Relaxed structures: Ti4AuSiN2

One point defect at a time was put into Ti4AuSiN2: N-on-Si antisite; Si-on-Au antisite; Au interstitial. The perfect cell has 32 atoms. Its lattice was held, and the atoms relaxed.

Ti4AuSiN2 (P-6m2), relaxed in r2SCAN (VASP):
{"group": "P-6m2", "cell": {"a": 3.01, "c": 13.098}, "sites": [["Au", "1a", 0, 0, 0], ["N", "2i", "2/3", "1/3", 0.2561], ["Si", "1d", "1/3", "2/3", 0.5], ["Ti", "2g", 0, 0, 0.3471], ["Ti", "2h", "1/3", "2/3", 0.1705]]}

Ti4AuSiN2 (P-6m2), relaxed in PBEsol (VASP):
{"group": "P-6m2", "cell": {"a": 2.978, "c": 13.07}, "sites": [["Au", "1a", 0, 0, 0], ["N", "2i", "2/3", "1/3", 0.2562], ["Si", "1d", "1/3", "2/3", 0.5], ["Ti", "2g", 0, 0, 0.3461], ["Ti", "2h", "1/3", "2/3", 0.1709]]}

A neutral N-on-Si antisite in Ti4AuSiN2 (P-6m2), 32-atom cell, relaxed in r2SCAN (VASP):
{"group": "P3m1", "cell": {"a": 6.02, "c": 13.098}, "sites": [["Au", "1b", "1/3", "2/3", 0.0021], ["Au", "3d", 0.3337, 0.1669, 0.0007], ["N", "1a", 0, 0, 0.4299], ["N", "1c", "2/3", "1/3", 0.2573], ["N", "1c", "2/3", "1/3", 0.7431], ["N", "3d", 0.1676, 0.3351, 0.2588], ["N", "3d", 0.1683, 0.3365, 0.744], ["Si", "3d", 0.5091, 0.0182, 0.5031], ["Ti", "1a", 0, 0, 0.1702], ["Ti", "1a", 0, 0, 0.8298], ["Ti", "1b", "1/3", "2/3", 0.3504], ["Ti", "1b", "1/3", "2/3", 0.6485], ["Ti", "3d", 0.0015, 0.5008, 0.8297], ["Ti", "3d", 0.3158, 0.1579, 0.3522], ["Ti", "3d", 0.3297, 0.1648, 0.6547], ["Ti", "3d", 0.5006, 0.0013, 0.1736]]}

A neutral N-on-Si antisite in Ti4AuSiN2 (P-6m2), 32-atom cell, relaxed in PBEsol (VASP):
{"group": "P3m1", "cell": {"a": 5.956, "c": 13.07}, "sites": [["Au", "1b", "1/3", "2/3", 0.0014], ["Au", "3d", 0.3335, 0.1668, 0.0008], ["N", "1a", 0, 0, 0.4333], ["N", "1c", "2/3", "1/3", 0.2584], ["N", "1c", "2/3", "1/3", 0.7423], ["N", "3d", 0.1674, 0.3348, 0.2591], ["N", "3d", 0.1678, 0.3357, 0.7432], ["Si", "3d", 0.5067, 0.0134, 0.5029], ["Ti", "1a", 0, 0, 0.1714], ["Ti", "1a", 0, 0, 0.8287], ["Ti", "1b", "1/3", "2/3", 0.3489], ["Ti", "1b", "1/3", "2/3", 0.6502], ["Ti", "3d", 0.0012, 0.5006, 0.8289], ["Ti", "3d", 0.3162, 0.1581, 0.3517], ["Ti", "3d", 0.3312, 0.1656, 0.6547], ["Ti", "3d", 0.5008, 0.0015, 0.1744]]}

A neutral Si-on-Au antisite in Ti4AuSiN2 (P-6m2), 32-atom cell, relaxed in r2SCAN (VASP):
{"group": "P-6m2", "cell": {"a": 6.02, "c": 13.098}, "sites": [["Au", "3j", 0.5011, 0.0022, 0], ["N", "2h", "1/3", "2/3", 0.2543], ["N", "6n", 0.3318, 0.1659, 0.255], ["Si", "1a", 0, 0, 0], ["Si", "1f", "2/3", "1/3", 0.5], ["Si", "3k", 0.1684, 0.3368, 0.5], ["Ti", "2g", 0, 0, 0.3472], ["Ti", "2i", "2/3", "1/3", 0.1706], ["Ti", "6n", 0.0007, 0.5004, 0.3457], ["Ti", "6n", 0.1665, 0.333, 0.1693]]}

A neutral Si-on-Au antisite in Ti4AuSiN2 (P-6m2), 32-atom cell, relaxed in PBEsol (VASP):
{"group": "P-6m2", "cell": {"a": 5.956, "c": 13.07}, "sites": [["Au", "3j", 0.168, 0.3359, 0], ["N", "2g", 0, 0, 0.2545], ["N", "6n", 0.5008, 0.0015, 0.2552], ["Si", "1d", "1/3", "2/3", 0.5], ["Si", "1e", "2/3", "1/3", 0], ["Si", "3k", 0.3303, 0.1651, 0.5], ["Ti", "2h", "1/3", "2/3", 0.1707], ["Ti", "2i", "2/3", "1/3", 0.3463], ["Ti", "6n", 0.1663, 0.3326, 0.3449], ["Ti", "6n", 0.3338, 0.1669, 0.1695]]}

A neutral Au interstitial in Ti4AuSiN2 (P-6m2), 32-atom cell, relaxed in r2SCAN (VASP):
{"group": "P-6", "cell": {"a": 6.02, "c": 13.098}, "sites": [["Au", "1c", "1/3", "2/3", 0], ["Au", "1f", "2/3", "1/3", 0.5], ["Au", "3j", 0.3357, 0.168, 0], ["N", "2i", "2/3", "1/3", 0.2505], ["N", "6l", 0.1624, 0.3282, 0.2498], ["Si", "1b", 0, 0, 0.5], ["Si", "3k", 0.1019, 0.4337, 0.5], ["Ti", "2g", 0, 0, 0.1643], ["Ti", "2h", "1/3", "2/3", 0.3365], ["Ti", "6l", 0.3283, 0.1661, 0.3415], ["Ti", "6l", 0.4998, 0.4988, 0.1667]]}

A neutral Au interstitial in Ti4AuSiN2 (P-6m2), 32-atom cell, relaxed in PBEsol (VASP):
{"group": "P-6", "cell": {"a": 5.956, "c": 13.07}, "sites": [["Au", "1c", "1/3", "2/3", 0], ["Au", "1f", "2/3", "1/3", 0.5], ["Au", "3j", 0.3354, 0.1677, 0], ["N", "2i", "2/3", "1/3", 0.2515], ["N", "6l", 0.1625, 0.3288, 0.2503], ["Si", "1b", 0, 0, 0.5], ["Si", "3k", 0.1019, 0.4332, 0.5], ["Ti", "2g", 0, 0, 0.1651], ["Ti", "2h", "1/3", "2/3", 0.3361], ["Ti", "6l", 0.3284, 0.1669, 0.3408], ["Ti", "6l", 0.4999, 0.4987, 0.1673]]}
